Relaxed structures: Ti6Al3C2N

Biaxial strain was applied to Ti6Al3C2N in the (010) plane. Positive strain is tensile. Indices refer to the conventional cell of the ordered crystal (Cm). On the hexagonal axes of the simpler crystal in which C and N aren't told apart, (010) is of the type {11-20}. The atoms and the rest of the lattice relaxed, so that the only stress is the imposed one.

Ti6Al3C2N (Cm), relaxed in OFR2 (VASP):
{"group": "Cm", "cell": {"a": 5.226, "b": 9.054, "c": 7.045, "beta": 104.31}, "sites": [["Al", "2a", 0.0576, 0.5, 0.6727], ["Al", "4b", 0.0573, 0.1666, 0.6713], ["C", "4b", 0.3897, 0.3333, 0.1696], ["N", "2a", 0.3896, 0, 0.1686], ["Ti", "2a", 0.0037, 0, 0.0026], ["Ti", "2a", 0.276, 0.5, 0.3396], ["Ti", "4b", 0.2817, 0.1648, 0.3396], ["Ti", "4b", 0.4993, 0.1654, 0.0024]]}

Ti6Al3C2N (Cm), relaxed in HSE06 (our DFT code):
{"group": "Cm", "cell": {"a": 5.224, "b": 9.053, "c": 7.039, "beta": 104.32}, "sites": [["Al", "2a", 0.443, 0, 0.3274], ["Al", "4b", 0.4427, 0.3335, 0.3287], ["C", "4b", 0.1102, 0.1667, 0.8305], ["N", "2a", 0.1103, 0.5, 0.8314], ["Ti", "2a", 0.2243, 0, 0.6626], ["Ti", "2a", 0.4959, 0.5, 0.9952], ["Ti", "4b", 0.2191, 0.335, 0.6625], ["Ti", "4b", 0.4997, 0.1656, 0.9953]]}

Ti6Al3C2N (Cm), relaxed in AM05 (SIESTA):
{"group": "Cm", "cell": {"a": 5.206, "b": 9.019, "c": 7.059, "beta": 104.23}, "sites": [["Al", "2a", 0.4424, 0, 0.3275], ["Al", "4b", 0.4431, 0.3333, 0.3291], ["C", "4b", 0.11, 0.1667, 0.83], ["N", "2a", 0.1103, 0.5, 0.8313], ["Ti", "2a", 0.224, 0, 0.6616], ["Ti", "2a", 0.4964, 0.5, 0.9963], ["Ti", "4b", 0.2188, 0.335, 0.6615], ["Ti", "4b", 0.5, 0.1657, 0.9964]]}

Ti6Al3C2N (Cm), -2.4% biaxial strain in the (010) plane, relaxed in r2SCAN (our DFT code):
{"group": "Cm", "cell": {"a": 5.115, "b": 9.188, "c": 6.903, "beta": 104.3}, "sites": [["Al", "2a", 0.4481, 0, 0.3271], ["Al", "4b", 0.4487, 0.3334, 0.329], ["C", "4b", 0.1082, 0.1665, 0.8303], ["N", "2a", 0.1084, 0.5, 0.8315], ["Ti", "2a", 0.2208, 0, 0.6591], ["Ti", "2a", 0.4956, 0.5, 0.9989], ["Ti", "4b", 0.0001, 0.3344, 0.999], ["Ti", "4b", 0.2149, 0.3351, 0.6588]]}

Ti6Al3C2N (Cm), -2.4% biaxial strain in the (010) plane, relaxed in PBEsol (our DFT code):
{"group": "Cm", "cell": {"a": 5.089, "b": 9.146, "c": 6.86, "beta": 104.31}, "sites": [["Al", "2a", 0.4481, 0, 0.3272], ["Al", "4b", 0.449, 0.3333, 0.3293], ["C", "4b", 0.1081, 0.1666, 0.83], ["N", "2a", 0.1082, 0.5, 0.8313], ["Ti", "2a", 0.2208, 0, 0.6596], ["Ti", "2a", 0.4957, 0.5, 0.9983], ["Ti", "4b", 0.0004, 0.3344, 0.9985], ["Ti", "4b", 0.2145, 0.3352, 0.6593]]}

Ti6Al3C2N (Cm), -1.2% biaxial strain in the (010) plane, relaxed in r2SCAN (our DFT code):
{"group": "Cm", "cell": {"a": 5.178, "b": 9.131, "c": 6.988, "beta": 104.3}, "sites": [["Al", "2a", 0.4451, 0, 0.3272], ["Al", "4b", 0.4455, 0.3334, 0.3288], ["C", "4b", 0.1093, 0.1666, 0.8303], ["N", "2a", 0.1094, 0.5, 0.8315], ["Ti", "2a", 0.2227, 0, 0.6603], ["Ti", "2a", 0.4959, 0.5, 0.9976], ["Ti", "4b", 0.0001, 0.3344, 0.9978], ["Ti", "4b", 0.217, 0.3351, 0.6602]]}

Ti6Al3C2N (Cm), -1.2% biaxial strain in the (010) plane, relaxed in PBEsol (our DFT code):
{"group": "Cm", "cell": {"a": 5.151, "b": 9.087, "c": 6.944, "beta": 104.31}, "sites": [["Al", "2a", 0.055, 0.5, 0.6727], ["Al", "4b", 0.0543, 0.1666, 0.6708], ["C", "4b", 0.3908, 0.3334, 0.17], ["N", "2a", 0.3907, 0, 0.1688], ["Ti", "2a", 0.0043, 0, 0.003], ["Ti", "2a", 0.2771, 0.5, 0.3391], ["Ti", "4b", 0.2832, 0.1648, 0.3393], ["Ti", "4b", 0.4998, 0.1655, 0.0028]]}

Ti6Al3C2N (Cm), +1.2% biaxial strain in the (010) plane, relaxed in r2SCAN (our DFT code):
{"group": "Cm", "cell": {"a": 5.304, "b": 9.033, "c": 7.157, "beta": 104.3}, "sites": [["Al", "2a", 0.0594, 0.5, 0.6727], ["Al", "4b", 0.0593, 0.1666, 0.6714], ["C", "4b", 0.3891, 0.3332, 0.1697], ["N", "2a", 0.3889, 0, 0.1686], ["Ti", "2a", 0.0035, 0, 0.0049], ["Ti", "2a", 0.2748, 0.5, 0.3371], ["Ti", "4b", 0.28, 0.1649, 0.337], ["Ti", "4b", 0.4998, 0.1655, 0.0048]]}

Ti6Al3C2N (Cm), +1.2% biaxial strain in the (010) plane, relaxed in PBEsol (our DFT code):
{"group": "Cm", "cell": {"a": 5.276, "b": 8.984, "c": 7.113, "beta": 104.31}, "sites": [["Al", "2a", 0.0594, 0.5, 0.6726], ["Al", "4b", 0.0591, 0.1666, 0.671], ["C", "4b", 0.3892, 0.3333, 0.1699], ["N", "2a", 0.389, 0, 0.1689], ["Ti", "2a", 0.0042, 0, 0.0056], ["Ti", "2a", 0.274, 0.5, 0.3365], ["Ti", "4b", 0.0002, 0.3346, 0.0055], ["Ti", "4b", 0.2797, 0.1648, 0.3365]]}

Ti6Al3C2N (Cm), +2.4% biaxial strain in the (010) plane, relaxed in r2SCAN (our DFT code):
{"group": "Cm", "cell": {"a": 5.366, "b": 8.991, "c": 7.242, "beta": 104.3}, "sites": [["Al", "2a", 0.0608, 0.5, 0.6726], ["Al", "4b", 0.0609, 0.1666, 0.6716], ["C", "4b", 0.3886, 0.3332, 0.1697], ["N", "2a", 0.3883, 0, 0.1686], ["Ti", "2a", 0.0032, 0, 0.0062], ["Ti", "2a", 0.2741, 0.5, 0.3358], ["Ti", "4b", 0.279, 0.1649, 0.3355], ["Ti", "4b", 0.4998, 0.1654, 0.0063]]}

Ti6Al3C2N (Cm), +2.4% biaxial strain in the (010) plane, relaxed in PBEsol (our DFT code):
{"group": "Cm", "cell": {"a": 5.339, "b": 8.941, "c": 7.197, "beta": 104.31}, "sites": [["Al", "2a", 0.061, 0.5, 0.6725], ["Al", "4b", 0.0607, 0.1666, 0.6711], ["C", "4b", 0.3886, 0.3332, 0.1699], ["N", "2a", 0.3885, 0, 0.1689], ["Ti", "2a", 0.0042, 0, 0.0069], ["Ti", "2a", 0.273, 0.5, 0.3352], ["Ti", "4b", 0.0004, 0.3346, 0.0069], ["Ti", "4b", 0.2785, 0.1648, 0.335]]}

Ti6Al3C2N (Cm), +2.4% biaxial strain in the (010) plane, relaxed in OFR2 (VASP):
{"group": "Cm", "cell": {"a": 5.352, "b": 8.962, "c": 7.215, "beta": 104.31}, "sites": [["Al", "2a", 0.4396, 0, 0.3272], ["Al", "4b", 0.4398, 0.3334, 0.3284], ["C", "4b", 0.1113, 0.1668, 0.8305], ["N", "2a", 0.1115, 0.5, 0.8315], ["Ti", "2a", 0.2258, 0, 0.663], ["Ti", "2a", 0.4964, 0.5, 0.9949], ["Ti", "4b", 0.0004, 0.3347, 0.9949], ["Ti", "4b", 0.2204, 0.3352, 0.6632]]}

Ti6Al3C2N (Cm), +2.4% biaxial strain in the (010) plane, relaxed in HSE06 (our DFT code):
{"group": "Cm", "cell": {"a": 5.349, "b": 8.966, "c": 7.209, "beta": 104.32}, "sites": [["Al", "2a", 0.44, 0, 0.3276], ["Al", "4b", 0.4395, 0.3335, 0.3285], ["C", "4b", 0.1113, 0.1668, 0.8305], ["N", "2a", 0.1115, 0.5, 0.8314], ["Ti", "2a", 0.2257, 0, 0.6653], ["Ti", "2a", 0.4964, 0.5, 0.9925], ["Ti", "4b", 0.2212, 0.3351, 0.6657], ["Ti", "4b", 0.4996, 0.1655, 0.9923]]}

Ti6Al3C2N (Cm), +2.4% biaxial strain in the (010) plane, relaxed in AM05 (SIESTA):
{"group": "Cm", "cell": {"a": 5.331, "b": 8.929, "c": 7.228, "beta": 104.23}, "sites": [["Al", "2a", 0.4385, 0, 0.3277], ["Al", "4b", 0.439, 0.3333, 0.3289], ["C", "4b", 0.1115, 0.1668, 0.8301], ["N", "2a", 0.1117, 0.5, 0.8312], ["Ti", "2a", 0.2265, 0, 0.6641], ["Ti", "2a", 0.4965, 0.5, 0.9938], ["Ti", "4b", 0.2217, 0.335, 0.6643], ["Ti", "4b", 0.4997, 0.1655, 0.9937]]}

Ti6Al3C2N (Cm), +2.4% biaxial strain in the (010) plane, other dimensions held, relaxed in r2SCAN (our DFT code):
{"group": "Cm", "cell": {"a": 5.366, "b": 9.08, "c": 7.242, "beta": 104.3}, "sites": [["Al", "2a", 0.0597, 0.5, 0.6726], ["Al", "4b", 0.0598, 0.1666, 0.6716], ["C", "4b", 0.3889, 0.3332, 0.1696], ["N", "2a", 0.3887, 0, 0.1685], ["Ti", "2a", 0.0038, 0, 0.0069], ["Ti", "2a", 0.2743, 0.5, 0.3351], ["Ti", "4b", 0.0003, 0.3345, 0.0069], ["Ti", "4b", 0.2792, 0.1649, 0.335]]}

Ti6Al3C2N (Cm), +2.4% biaxial strain in the (010) plane, other dimensions held, relaxed in PBEsol (our DFT code):
{"group": "Cm", "cell": {"a": 5.339, "b": 9.033, "c": 7.197, "beta": 104.31}, "sites": [["Al", "2a", 0.0598, 0.5, 0.6725], ["Al", "4b", 0.0596, 0.1666, 0.6711], ["C", "4b", 0.389, 0.3332, 0.1699], ["N", "2a", 0.3889, 0, 0.1688], ["Ti", "2a", 0.0046, 0, 0.0077], ["Ti", "2a", 0.2733, 0.5, 0.3344], ["Ti", "4b", 0.0008, 0.3346, 0.0076], ["Ti", "4b", 0.2788, 0.1648, 0.3343]]}
